Relaxed structures: Sb4STe5

One point defect at a time was put into Sb4STe5: Sb vacancy (site 1 of 4); Sb-on-Te antisite (site 2 of 5); S-on-Te antisite (site 4 of 5). The perfect cell has 30 atoms. Its lattice was held, and the atoms relaxed.

A neutral Sb vacancy (site 1 of 4) in Sb4STe5 (P1), 30-atom cell, relaxed in PBE+D3(BJ) (VASP):
29
Lattice="-7.2765 -4.216 -0.0314 2.3873 4.2075 -9.8908 7.267 -8.4156 0.0252" pbc="T T T"
Te 6.037 -2.162 -9.866
Sb -2.514 0.049 -8.15
Sb 1.17 -2.1 -7.951
Sb 4.815 -0.012 -7.979
Sb 1.241 2.106 -7.984
Sb 1.167 -6.329 -7.812
Sb 4.789 -4.214 -7.839
Te -3.664 -2.07 -6.257
Te -0.036 0.004 -6.286
Te 3.614 -6.382 -6.143
Te 7.255 -4.257 -6.086
Te -0.005 -4.189 -6.143
Te 3.543 -2.073 -6.149
Te -1.283 -6.331 -3.764
Te -1.223 -1.982 -3.699
Te 6.054 -6.49 -3.646
S 2.308 -8.432 -3.388
S -4.824 -4.072 -3.394
S 2.513 -4.401 -3.343
Sb 1.294 -10.373 -2.097
Sb 1.37 -6.476 -2.073
Sb 4.746 -4.358 -2.096
Sb -2.547 -4.09 -2.124
Sb 1.211 -2.004 -1.985
Te 0.03 -4.179 -0.093
Te -0.07 -0.006 -0.147
Te 3.684 -10.43 -0.032
Te 0.004 -8.455 -0.013
Te -3.61 -6.327 -0.05

A neutral Sb-on-Te antisite (site 2 of 5) in Sb4STe5 (P1), 30-atom cell, relaxed in PBE+D3(BJ) (VASP):
30
Lattice="-7.2765 -4.216 -0.0314 2.3873 4.2075 -9.8908 7.267 -8.4156 0.0252" pbc="T T T"
Sb 1.191 -2.147 -7.968
Sb 4.683 0.007 -8.014
Sb 1.22 2.106 -8.004
Sb 1.172 -6.308 -7.912
Sb 4.755 -4.2 -7.89
Sb -2.503 -0.014 -7.917
Te 0.005 -4.239 -6.216
Te 7.28 -4.215 -6.195
Te -3.708 -2.127 -6.206
Te 3.549 -2.081 -6.177
Te 0.028 -0.011 -6.248
Te 3.554 -6.32 -6.14
Te -1.239 -6.288 -3.748
Te 6.043 -6.298 -3.744
Te -1.181 -2.113 -3.745
S -4.764 -4.069 -3.45
S 2.527 -8.551 -3.406
S 2.452 -4.212 -3.296
Sb 1.381 -10.537 -2.13
Sb 4.722 -8.448 -2.071
Sb -2.553 -4.175 -2.089
Sb 4.728 -4.204 -2.038
Sb 1.222 -6.227 -1.908
Sb 1.219 -2.198 -1.879
Te 0.017 -8.421 -0.103
Sb -0.034 -4.23 -0.114
Te 0.027 -0.008 -0.103
Te 3.622 -10.509 0.001
Te -3.632 -6.297 -0.026
Te 3.638 -6.324 0.001

A neutral S-on-Te antisite (site 4 of 5) in Sb4STe5 (P1), 30-atom cell, relaxed in PBE+D3(BJ) (VASP):
30
Lattice="-7.2765 -4.216 -0.0314 2.3873 4.2075 -9.8908 7.267 -8.4156 0.0252" pbc="T T T"
Te 6.012 -6.322 -9.864
Sb 1.18 -6.298 -7.959
Sb 1.192 -2.109 -7.978
Sb 4.791 0.015 -7.959
Sb 4.773 -4.201 -7.94
Sb -2.492 -0.02 -7.914
Sb 1.207 2.09 -7.914
Te 3.543 -6.305 -6.169
Te -0.024 -4.165 -6.245
Te 7.269 -4.198 -6.195
Te -3.676 -2.138 -6.18
Te 3.538 -2.078 -6.194
Te -0.01 -0.055 -6.202
Te -1.237 -6.28 -3.774
Te 6.06 -6.355 -3.742
S 2.478 -8.492 -3.355
S -4.807 -4.132 -3.384
S -1.328 -2.099 -3.395
S 2.453 -4.226 -3.343
Sb 4.794 -8.54 -2.064
Sb 4.737 -4.216 -2.077
Sb -2.502 -4.09 -2.126
Sb 1.308 -10.534 -2.048
Sb 1.309 -6.337 -2.041
Sb 1.243 -2.11 -2.008
Te 0.024 -4.213 -0.169
Te -0.001 -8.41 -0.128
Te -3.686 -6.281 -0.126
Te 0.013 -0.017 -0.095
Te 3.648 -6.338 -0.038
